Relaxed structures: MgV2P2O10

In MgV2P2O10, one V atom in 6 was replaced by Al, Cr or Fe. All runs used one cell of 45 atoms, in which the atoms and the lattice relaxed.

MgV2P2O10 (C2/m), spin-polarized, relaxed in r2SCAN:
{"group": "C2/m", "cell": {"a": 8.829, "b": 6.365, "c": 6.353, "beta": 101.27}, "sites": [["Mg", "2a", 0, 0, 0], ["O", "4i", 0.1002, 0.5, 0.8738], ["O", "4i", 0.1446, 0, 0.7867], ["O", "4i", 0.1539, 0.5, 0.5016], ["O", "8j", 0.1585, 0.1856, 0.1968], ["P", "4i", 0.2275, 0.5, 0.7355], ["V", "4i", 0.1731, 0.5, 0.2073]]}

MgV2P2O10 (C2/m), spin-polarized, relaxed in HSE06:
{"group": "C2/m", "cell": {"a": 8.906, "b": 6.358, "c": 6.328, "beta": 101.21}, "sites": [["Mg", "2a", 0, 0, 0], ["O", "4i", 0.1039, 0.5, 0.8764], ["O", "4i", 0.1449, 0, 0.7851], ["O", "4i", 0.1552, 0.5, 0.5023], ["O", "8j", 0.1585, 0.1857, 0.1971], ["P", "4i", 0.2287, 0.5, 0.7365], ["V", "4i", 0.1763, 0.5, 0.2074]]}

MgV2P2O10 (C2/m), spin-polarized, relaxed in HSEsol:
{"group": "C2/m", "cell": {"a": 8.767, "b": 6.315, "c": 6.302, "beta": 101.13}, "sites": [["Mg", "2a", 0, 0, 0], ["O", "4i", 0.1002, 0.5, 0.8745], ["O", "4i", 0.1463, 0, 0.7887], ["O", "4i", 0.1541, 0.5, 0.5009], ["O", "8j", 0.1583, 0.1862, 0.1974], ["P", "4i", 0.2277, 0.5, 0.7353], ["V", "4i", 0.1726, 0.5, 0.2062]]}

Al substituting for V in MgV2P2O10 (C2/m), 1 in 6, spin-polarized, relaxed in r2SCAN:
45
Lattice="-3.1635 3.1642 -6.2035 8.7836 0.0004 -0.0187 1.2277 -6.3265 -6.2117" pbc="T T T"
Mg 6.85 -3.157 -12.406
O 1.422 -3.173 -11.621
V 3.715 -3.151 -11.152
O -0.78 -1.993 -11.175
O 5.316 -3.165 -11.088
P 0.143 -3.169 -10.727
O 0.499 -3.163 -9.278
O 3.154 -3.158 -9.339
O -1.184 -0.045 -9.294
P 3.501 -3.162 -7.882
P -0.835 -0.058 -7.835
O 7.145 -3.162 -7.581
O 2.746 0.042 -7.556
Al 0.166 -3.164 -7.474
O 4.403 -1.978 -7.451
V 4.348 0.027 -7.525
O 8.853 -5.078 -7.421
O 4.402 -4.344 -7.446
O 0.069 -1.249 -7.402
O 0.081 1.132 -7.423
O 2.169 -3.165 -7.048
O 6.647 -0.028 -7.002
Mg 5.648 -3.156 -6.297
Mg 1.229 -0.013 -6.2
O 0.232 -3.16 -5.448
O 4.588 0.01 -5.439
O 6.786 -4.336 -5.025
O 6.782 -1.978 -5.021
O 2.377 -1.18 -4.988
O 2.374 1.178 -4.984
O -2.011 1.984 -4.959
V 2.484 -3.176 -4.917
O 4.088 -3.162 -4.948
O -0.294 -0.001 -4.863
V 6.888 0.002 -4.93
P 7.714 -3.156 -4.616
P 3.301 0.001 -4.568
O 8.058 -3.149 -3.15
O 3.662 -0.015 -3.112
O 6.36 0.045 -3.103
P 6.72 0.06 -1.647
O 1.511 -0.041 -1.329
V 3.112 -0.024 -1.282
O 7.638 -1.131 -1.238
O 5.42 0.032 -0.791

Al substituting for V in MgV2P2O10 (C2/m), 1 in 6, spin-polarized, relaxed in PBEsol:
45
Lattice="-3.2566 3.1447 -6.1466 8.9755 -0.0006 0.0148 1.2318 -6.2854 -6.1373" pbc="T T T"
Mg -2.014 -3.13 -12.256
O 1.384 -3.157 -11.519
O -0.832 -1.971 -11.051
V 3.779 -3.119 -10.998
O 5.375 -3.141 -10.925
P 0.106 -3.151 -10.606
O 0.512 -3.15 -9.165
O 3.181 -3.155 -9.225
O -1.243 -0.02 -9.208
P 3.552 -3.146 -7.754
P -0.866 -0.058 -7.744
O 7.169 -3.151 -7.552
O 2.793 0.055 -7.478
O 4.468 -4.339 -7.352
Al -0.124 -3.143 -7.427
O 4.467 -1.945 -7.368
V 4.393 0.021 -7.426
O 9.07 -5.067 -7.304
O 0.088 -1.22 -7.333
O 0.062 1.152 -7.34
O 2.255 -3.146 -6.892
O 6.812 -0.011 -6.856
Mg 5.807 -3.135 -6.297
Mg 1.24 -0.019 -6.141
O 0.166 -3.137 -5.411
O 4.643 0.015 -5.389
O 6.898 -4.325 -4.89
V 2.568 -3.155 -4.87
O 4.167 -3.139 -4.879
O 6.894 -1.948 -4.895
O 2.414 -1.178 -4.923
O 2.407 1.185 -4.914
O -2.072 1.957 -4.909
O -0.32 -0.002 -4.793
V 7.058 -0.005 -4.841
P 7.852 -3.134 -4.536
P 3.355 0.004 -4.513
O 8.233 -3.119 -3.061
O 3.742 -0.015 -3.052
O 6.489 0.034 -3.045
P 6.881 0.065 -1.582
O 1.55 -0.055 -1.324
V 3.147 -0.02 -1.253
O 7.805 -1.151 -1.189
O 5.579 0.017 -0.715

Al substituting for V in MgV2P2O10 (C2/m), 1 in 6, spin-polarized, relaxed in HSE06:
45
Lattice="-3.1834 3.1654 -6.1959 8.82 0.0002 -0.0092 1.2263 -6.3302 -6.2002" pbc="T T T"
Mg 6.863 -3.161 -12.373
O 1.399 -3.172 -11.61
O -0.796 -1.993 -11.151
V 3.736 -3.158 -11.129
O 5.32 -3.17 -11.062
P 0.127 -3.169 -10.713
O 0.49 -3.162 -9.266
O 3.169 -3.158 -9.314
O -1.191 -0.043 -9.276
P 3.514 -3.164 -7.862
P -0.843 -0.053 -7.82
O 7.171 -3.163 -7.578
Al 0.177 -3.167 -7.46
O 2.758 0.039 -7.545
V 4.342 0.026 -7.506
O 8.875 -5.081 -7.404
O 4.413 -4.345 -7.426
O 4.414 -1.982 -7.429
O 0.053 -1.25 -7.393
O 0.076 1.133 -7.414
O 2.182 -3.168 -7.028
O 6.684 -0.024 -6.977
Mg 5.656 -3.158 -6.261
Mg 1.225 -0.013 -6.188
O 0.213 -3.164 -5.448
O 4.58 0.007 -5.435
O 6.811 -4.337 -5.011
O 6.809 -1.982 -5.007
O 2.378 -1.182 -4.977
O 2.376 1.175 -4.973
V 2.495 -3.177 -4.903
O 4.081 -3.164 -4.927
O -0.305 0.001 -4.854
V 6.93 0.004 -4.914
O -2.023 1.988 -4.945
P 7.736 -3.16 -4.603
P 3.3 -0.001 -4.561
O 8.082 -3.154 -3.141
O 3.66 -0.014 -3.107
O 6.392 0.038 -3.088
P 6.752 0.054 -1.636
O 1.526 -0.038 -1.323
V 3.109 -0.023 -1.277
O 7.672 -1.132 -1.23
O 5.458 0.027 -0.779

Al substituting for V in MgV2P2O10 (C2/m), 1 in 6, spin-polarized, relaxed in HSEsol:
45
Lattice="-3.1438 3.1427 -6.168 8.7139 0.0007 -0.0108 1.2123 -6.2849 -6.173" pbc="T T T"
Mg 6.782 -3.135 -12.323
O 1.404 -3.15 -11.554
V 3.669 -3.137 -11.087
O -0.786 -1.975 -11.102
O 5.251 -3.15 -11.034
P 0.131 -3.146 -10.662
O 3.132 -3.135 -9.278
O 0.494 -3.14 -9.221
O -1.182 -0.041 -9.244
P 3.48 -3.141 -7.831
P -0.841 -0.051 -7.791
O 7.091 -3.14 -7.537
O 2.733 0.035 -7.49
V 4.315 0.026 -7.466
O 8.761 -5.041 -7.371
O 4.374 -4.318 -7.396
Al 0.19 -3.145 -7.424
O 4.375 -1.963 -7.398
O 0.046 -1.244 -7.359
O 0.075 1.128 -7.383
O 2.152 -3.145 -6.998
O 6.578 -0.018 -6.956
Mg 5.59 -3.136 -6.229
Mg 1.21 -0.015 -6.161
O 0.232 -3.141 -5.415
O 4.547 0.009 -5.403
O 6.728 -4.309 -4.989
O 6.725 -1.965 -4.986
O 2.349 -1.177 -4.954
V 2.449 -3.154 -4.889
O 4.033 -3.141 -4.92
O -0.31 0.003 -4.852
V 6.821 0.006 -4.901
O 2.344 1.169 -4.949
O -2.002 1.972 -4.924
P 7.647 -3.137 -4.578
P 3.266 -0.001 -4.536
O 7.988 -3.13 -3.119
O 3.622 -0.015 -3.086
O 6.307 0.038 -3.083
P 6.661 0.051 -1.635
O 1.515 -0.032 -1.3
V 3.096 -0.023 -1.265
O 7.58 -1.127 -1.228
O 5.367 0.021 -0.784

Cr substituting for V in MgV2P2O10 (C2/m), 1 in 6, spin-polarized, relaxed in r2SCAN:
45
Lattice="-3.1972 3.1763 -6.203 8.8498 -0.0029 -0.0064 1.2308 -6.3515 -6.2066" pbc="T T T"
Mg 6.88 -3.17 -12.405
O 1.408 -3.183 -11.609
O -0.801 -1.994 -11.167
V 3.737 -3.177 -11.128
O 5.339 -3.174 -11.077
P 0.117 -3.177 -10.746
O 0.489 -3.175 -9.286
O 3.181 -3.182 -9.306
O -1.218 -0.008 -9.3
P 3.561 -3.179 -7.855
P -0.864 -0.016 -7.841
Cr -0.001 -3.177 -7.478
O 7.213 -3.185 -7.54
O 4.486 -1.995 -7.451
O 2.773 0.005 -7.545
V 4.375 0.008 -7.506
O 8.914 -5.158 -7.424
O 4.485 -4.36 -7.441
O 0.06 -1.198 -7.419
O 0.066 1.164 -7.424
O 2.273 -3.179 -6.983
O 6.689 0.005 -6.991
Mg 5.678 -3.174 -6.262
Mg 1.23 -0.012 -6.21
O 0.178 -3.175 -5.461
O 4.607 0.002 -5.432
O 6.811 -4.356 -4.996
O 6.811 -1.994 -5.003
O 2.394 -1.185 -4.99
O 2.387 1.175 -4.985
O -2.043 1.999 -4.956
V 2.537 -3.178 -4.92
O 4.137 -3.175 -4.897
O -0.315 0.002 -4.875
V 6.932 0 -4.922
P 7.734 -3.174 -4.59
P 3.315 -0.002 -4.569
O 8.12 -3.163 -3.14
O 3.678 -0.01 -3.112
O 6.39 0.006 -3.094
P 6.755 0.016 -1.638
O 1.54 -0.011 -1.312
V 3.143 -0.01 -1.281
O 7.684 -1.166 -1.224
O 5.458 -0.004 -0.778

Cr substituting for V in MgV2P2O10 (C2/m), 1 in 6, spin-polarized, relaxed in PBEsol:
45
Lattice="-3.2309 3.1702 -6.2079 8.8805 -0.0094 0.0225 1.2195 -6.3341 -6.1962" pbc="T T T"
Mg 6.867 -3.168 -12.374
O 1.377 -3.176 -11.611
O -0.849 -1.98 -11.165
V 3.701 -3.164 -11.108
O 5.304 -3.164 -11.066
P 0.08 -3.166 -10.737
O 0.469 -3.159 -9.278
O 3.16 -3.179 -9.294
O -1.253 -0.014 -9.301
P 3.555 -3.173 -7.835
P -0.886 -0.02 -7.834
Cr -0.006 -3.168 -7.461
O 7.226 -3.205 -7.511
O 2.767 0 -7.507
V 4.371 0.004 -7.479
O 8.95 -5.148 -7.395
O 4.487 -4.359 -7.426
O 4.492 -1.985 -7.441
O 0.049 -1.199 -7.411
O 0.052 1.167 -7.423
O 2.262 -3.169 -6.958
O 6.689 -0.001 -6.95
Mg 5.701 -3.166 -6.26
Mg 1.212 -0.012 -6.198
O 0.163 -3.166 -5.448
O 4.605 0.001 -5.42
O 6.806 -4.355 -4.951
O 6.807 -1.983 -4.961
O 2.373 -1.189 -4.964
O 2.367 1.179 -4.964
O -2.082 1.988 -4.957
V 2.522 -3.172 -4.912
O 4.123 -3.164 -4.91
O -0.35 0.008 -4.885
V 6.927 -0.003 -4.894
P 7.743 -3.168 -4.554
P 3.307 -0.002 -4.551
O 8.138 -3.154 -3.096
O 3.688 -0.01 -3.09
O 6.397 0.004 -3.075
P 6.781 0.016 -1.613
O 1.553 -0.02 -1.296
V 3.157 -0.013 -1.267
O 7.712 -1.177 -1.203
O 5.477 -0.002 -0.746

Cr substituting for V in MgV2P2O10 (C2/m), 1 in 6, spin-polarized, relaxed in HSE06:
45
Lattice="-3.236 3.1742 -6.1863 8.9273 -0.0045 0.0082 1.2325 -6.3455 -6.1821" pbc="T T T"
Mg 6.921 -3.168 -12.35
O 1.373 -3.178 -11.583
V 3.78 -3.175 -11.082
O -0.827 -1.99 -11.127
O 5.364 -3.172 -11.02
P 0.092 -3.172 -10.714
O 0.47 -3.169 -9.257
O 3.207 -3.179 -9.263
O -1.234 -0.007 -9.264
P 3.588 -3.176 -7.815
P -0.876 -0.014 -7.809
Cr -0.036 -3.174 -7.453
O 7.273 -3.193 -7.504
O 2.788 0.003 -7.524
V 4.372 0.007 -7.473
O 8.981 -5.154 -7.386
O 4.512 -4.357 -7.406
O 4.513 -1.993 -7.416
O 0.044 -1.198 -7.394
O 0.055 1.164 -7.399
O 2.308 -3.177 -6.94
O 6.765 0.004 -6.939
Mg 5.716 -3.17 -6.227
Mg 1.229 -0.012 -6.186
O 0.143 -3.172 -5.457
O 4.607 0.002 -5.422
O 6.864 -4.354 -4.967
O 6.864 -1.992 -4.972
O 2.405 -1.185 -4.966
O 2.398 1.175 -4.962
V 2.577 -3.174 -4.896
O 4.16 -3.17 -4.86
V 7.014 0 -4.891
O -2.069 1.998 -4.939
O -0.329 0.003 -4.848
P 7.786 -3.172 -4.567
P 3.326 -0.002 -4.553
O 8.174 -3.164 -3.119
O 3.693 -0.009 -3.1
O 6.452 0.003 -3.069
P 6.822 0.013 -1.617
O 1.556 -0.012 -1.316
V 3.14 -0.01 -1.273
O 7.75 -1.168 -1.21
O 5.536 -0.005 -0.752

Cr substituting for V in MgV2P2O10 (C2/m), 1 in 6, spin-polarized, relaxed in HSEsol:
45
Lattice="-3.1822 3.1526 -6.1632 8.7835 -0.0056 0.005 1.2156 -6.3023 -6.1609" pbc="T T T"
Mg 6.814 -3.147 -12.308
O 1.386 -3.158 -11.529
V 3.69 -3.154 -11.051
O -0.811 -1.975 -11.086
O 5.272 -3.15 -11.006
P 0.102 -3.151 -10.668
O 3.152 -3.159 -9.24
O 0.473 -3.147 -9.215
O -1.218 -0.01 -9.239
P 3.527 -3.156 -7.795
P -0.866 -0.017 -7.788
O 7.167 -3.173 -7.461
O 2.756 0.002 -7.475
O 8.842 -5.115 -7.363
O 4.445 -4.331 -7.383
Cr -0.004 -3.152 -7.42
O 4.447 -1.978 -7.394
O 0.047 -1.195 -7.368
V 4.338 0.007 -7.441
O 0.06 1.156 -7.376
O 2.244 -3.155 -6.929
O 6.627 0.003 -6.93
Mg 5.625 -3.149 -6.205
Mg 1.212 -0.013 -6.164
O 0.174 -3.15 -5.426
O 4.567 0.001 -5.392
O 6.754 -1.977 -4.956
O 6.753 -4.327 -4.95
V 2.504 -3.153 -4.889
O 4.085 -3.148 -4.869
O 2.365 -1.179 -4.947
O -0.332 0.004 -4.856
V 6.869 -0.001 -4.885
O 2.359 1.169 -4.945
O -2.038 1.982 -4.919
P 7.67 -3.151 -4.547
P 3.281 -0.002 -4.531
O 8.052 -3.142 -3.103
O 3.642 -0.009 -3.082
O 6.342 0.004 -3.068
P 6.705 0.014 -1.62
O 1.541 -0.014 -1.288
V 3.123 -0.012 -1.261
O 7.628 -1.162 -1.209
O 5.416 -0.004 -0.763

Fe substituting for V in MgV2P2O10 (C2/m), 1 in 6, spin-polarized, relaxed in r2SCAN:
45
Lattice="-3.1789 3.1757 -6.2302 8.8133 0.001 -0.0115 1.2266 -6.3524 -6.2361" pbc="T T T"
O 1.413 -3.179 -11.71
V 3.719 -3.171 -11.179
O -0.797 -1.998 -11.248
O 5.318 -3.188 -11.144
P 0.129 -3.178 -10.821
O 0.525 -3.176 -9.382
O 4.871 0.001 -9.35
O 3.204 -3.164 -9.35
O -1.198 -0.016 -9.333
P 3.552 -3.172 -7.887
P -0.856 -0.011 -7.871
O 7.134 -3.175 -7.677
O 2.759 0.003 -7.553
O 8.881 -5.173 -7.451
O 4.474 -4.358 -7.477
Fe -0.017 -3.176 -7.532
O 4.475 -1.991 -7.467
V 4.36 0.002 -7.525
O 0.063 1.181 -7.456
O 0.067 -1.179 -7.429
O 2.259 -3.174 -7.027
O 6.66 0.008 -7.021
Mg 5.688 -3.176 -6.296
Mg 1.226 -6.349 -6.235
Mg 1.219 -0.003 -6.224
O 0.214 -3.177 -5.406
O 4.592 0.004 -5.448
O 6.801 -4.357 -5.019
O 6.799 -1.993 -5.015
O 2.378 -1.181 -4.998
O 2.374 1.182 -4.996
O -2.028 1.995 -5.009
V 2.497 -3.183 -4.946
O 4.1 -3.177 -4.946
O -0.312 0.01 -4.886
V 6.901 0.003 -4.941
P 7.723 -3.174 -4.589
P 3.3 0 -4.582
O 3.667 -0.003 -3.126
O 6.375 0.007 -3.108
P 6.731 0.009 -1.648
O 1.53 0 -1.346
V 3.13 -0.001 -1.297
O 7.653 -1.181 -1.235
O 5.436 -0.009 -0.787

Fe substituting for V in MgV2P2O10 (C2/m), 1 in 6, spin-polarized, relaxed in PBEsol:
45
Lattice="-3.233 3.1686 -6.2056 8.9214 0.0002 0.0095 1.2274 -6.3381 -6.2012" pbc="T T T"
O 1.391 -3.169 -11.681
O -0.836 -1.986 -11.196
V 3.748 -3.162 -11.113
O 5.346 -3.19 -11.08
P 0.106 -3.17 -10.772
O 0.539 -3.167 -9.34
O 3.228 -3.157 -9.298
O -1.245 0.003 -9.298
O 4.909 -0.004 -9.268
P 3.589 -3.165 -7.826
P -0.883 0.001 -7.828
O 7.127 -3.172 -7.633
Fe -0.095 -3.169 -7.51
O 2.786 -0.001 -7.501
V 4.389 -0.007 -7.471
O 8.981 -5.183 -7.401
O 4.516 -4.362 -7.429
O 4.518 -1.974 -7.415
O 0.055 -1.157 -7.395
O 0.046 1.208 -7.424
O 2.308 -3.166 -6.95
O 6.735 0.025 -6.947
Mg 5.756 -3.171 -6.257
Mg 1.217 0 -6.199
O 0.215 -3.172 -5.369
O 4.622 0.003 -5.424
O 6.881 -4.357 -4.963
O 6.883 -1.982 -4.961
O 2.389 -1.185 -4.963
O 2.383 1.186 -4.961
O -2.067 1.984 -4.99
V 2.523 -3.177 -4.921
O 4.127 -3.169 -4.908
O -0.334 0.02 -4.861
V 6.988 0.001 -4.899
P 3.324 0.001 -4.556
P 7.822 -3.169 -4.548
O 3.709 0.002 -3.094
O 6.44 -0.017 -3.087
P 6.816 -0.005 -1.618
O 1.553 0.004 -1.342
V 3.153 0.007 -1.284
O 7.747 -1.21 -1.212
O 5.513 -0.029 -0.751
Mg 0 0.003 -0.005

Fe substituting for V in MgV2P2O10 (C2/m), 1 in 6, spin-polarized, relaxed in HSE06:
45
Lattice="-3.1902 3.1779 -6.2314 8.8235 0 -0.0012 1.2215 -6.356 -6.2322" pbc="T T T"
Mg 6.853 -3.177 -12.458
O 1.388 -3.182 -11.696
V 3.722 -3.177 -11.174
O -0.814 -1.999 -11.234
O 5.306 -3.182 -11.134
P 0.108 -3.179 -10.815
O 0.493 -3.177 -9.37
O 3.199 -3.168 -9.338
O -1.205 -0.028 -9.326
P 3.55 -3.175 -7.884
P -0.86 -0.017 -7.868
O 7.218 -3.178 -7.656
O 4.474 -4.355 -7.468
Fe 0.006 -3.178 -7.518
O 4.475 -1.998 -7.461
O 2.761 0.002 -7.55
V 4.345 0.006 -7.52
O 0.059 1.167 -7.458
O 8.885 -5.163 -7.44
O 0.061 -1.194 -7.432
O 2.251 -3.177 -7.026
O 6.674 -0.004 -7.009
Mg 5.659 -3.177 -6.257
Mg 1.216 -0.002 -6.218
O 0.181 -3.177 -5.434
O 4.577 0.002 -5.449
O 6.794 -4.355 -5.019
O 6.791 -1.997 -5.015
O 2.372 -1.183 -4.992
O 2.371 1.179 -4.993
O -2.038 1.999 -4.999
V 2.5 -3.183 -4.935
O 4.085 -3.178 -4.931
O -0.328 0.004 -4.894
V 6.911 0.004 -4.935
P 7.709 -3.176 -4.587
P 3.293 -0.002 -4.58
O 8.05 -3.174 -3.128
O 3.658 -0.005 -3.127
O 6.391 0.017 -3.096
P 6.742 0.014 -1.64
O 1.539 -0.002 -1.331
V 3.124 -0.006 -1.292
O 7.663 -1.169 -1.228
O 5.454 0.003 -0.778

Fe substituting for V in MgV2P2O10 (C2/m), 1 in 6, spin-polarized, relaxed in HSEsol:
45
Lattice="-3.1462 3.1537 -6.2058 8.7033 0.0005 -0.0019 1.205 -6.3077 -6.2068" pbc="T T T"
Mg 6.761 -3.152 -12.408
O 1.392 -3.158 -11.642
O -0.805 -1.981 -11.189
V 3.646 -3.152 -11.135
O 5.228 -3.159 -11.108
P 0.111 -3.155 -10.765
O 0.493 -3.153 -9.326
O 3.148 -3.141 -9.309
O -1.19 -0.034 -9.294
P 3.494 -3.15 -7.859
P -0.851 -0.021 -7.84
O 7.131 -3.152 -7.61
Fe 0.032 -3.154 -7.479
O 2.728 0.006 -7.498
V 4.31 0.008 -7.482
O 8.768 -5.116 -7.409
O 4.411 -4.325 -7.441
O 4.412 -1.979 -7.433
O 0.065 -1.193 -7.399
O 0.062 1.158 -7.429
O 2.191 -3.152 -7.008
O 6.561 -0.007 -6.989
Mg 5.586 -3.153 -6.24
Mg 1.2 -0.002 -6.19
O 0.204 -3.152 -5.397
O 4.538 0.003 -5.419
O 6.7 -4.325 -4.999
O 6.697 -1.978 -4.993
O 2.337 -1.177 -4.968
O 2.336 1.173 -4.968
O -2.013 1.98 -4.979
V 2.44 -3.16 -4.922
O 4.023 -3.154 -4.939
O -0.329 0.004 -4.89
V 6.792 0.005 -4.922
P 7.609 -3.151 -4.561
P 3.253 -0.002 -4.554
O 7.944 -3.15 -3.105
O 3.616 -0.006 -3.105
O 6.3 0.024 -3.09
P 6.647 0.019 -1.639
O 1.523 -0.005 -1.31
V 3.105 -0.007 -1.28
O 7.562 -1.16 -1.226
O 5.357 0.006 -0.783
